Monoclinic AuHgS from first principles

The starting structure is a calculated one from the Open Quantum Materials Database.

How was it computed?
We optimised the atoms and lattice with plane-wave r2SCAN in VASP, keeping the symmetry. We then ran SCAN+rVV10 (VASP) on the result. For comparison we relaxed it with PBEsol (Quantum ESPRESSO) and the machine-learned potential PET-OMAD-S+D3(BJ).

Computing times, on virtual CPUs of a shared AMD EPYC server
Method | k-points | One run
r2SCAN (VASP) | 6×6×4 | not given
r2SCAN (GPAW) | 6×6×4 | 3.3 min on 6 CPUs
PBEsol (Quantum ESPRESSO) | 6×6×4 | not given
r2SCAN+rVV10 (VASP) | 6×6×4 | not given
SCAN+rVV10 (VASP) | 6×6×4 | not given
PET-OMAD-S+D3(BJ) | n/a | under 1 s on 1 CPU
One run is the wall time to compute the 6-atom cell from scratch, at fixed geometry with those k-points, plus any analysis of its bands, orbitals and charges, which differs between methods.

Spin-orbit coupling is left out of the properties listed below, though the crystal holds Hg. The formation energy's elemental references include the S8 molecule. SCAN+rVV10 is the meta-GGA SCAN with nonlocal correlation for dispersion forces. SCAN+rVV10 typically makes a semiconductor's gap 0.8 eV too narrow.

What does the calculation predict?
Property | r2SCAN | PBEsol | PET-OMAD-S+D3(BJ) | SCAN+rVV10
Band gap (eV) | 1.02 | 0.38 | n/a | 0.84
Formation energy (eV/atom) | −0.177 | −0.099 | −0.088 | n/a
Volume per atom (Å³) | 24.96 | 23.67 | 21.64 | n/a
Bulk modulus (GPa) | n/a | n/a | 40 | n/a
Harmonic-mean electron mass (m_e) | 0.232 | 0.179 | n/a | 0.214
Harmonic-mean hole mass (m_e) | n/a | 0.20 | n/a | n/a

In r2SCAN the gap is nearly direct; the valence edge is mainly Au d and Au s; the conduction edge is mainly Hg s and S p.

What is known of its stability?
At 0 K, PET-OMAD-S+D3(BJ) finds no imaginary vibration in a supercell of 24 atoms.

Where are the atoms?
The crystal is monoclinic (C2/m). Its primitive cell in POSCAR format:
AuHgS
1.0
3.2305 -3.5068 -0.0217
3.2305 3.5068 -0.0217
-3.0746 0 6.63
S Au Hg
2 2 2
Direct
0.3801 0.3801 0.2266
0.6199 0.6199 0.7734
0 0.5 0
0.5 0 0
0.1112 0.1112 0.3857
0.8888 0.8888 0.6143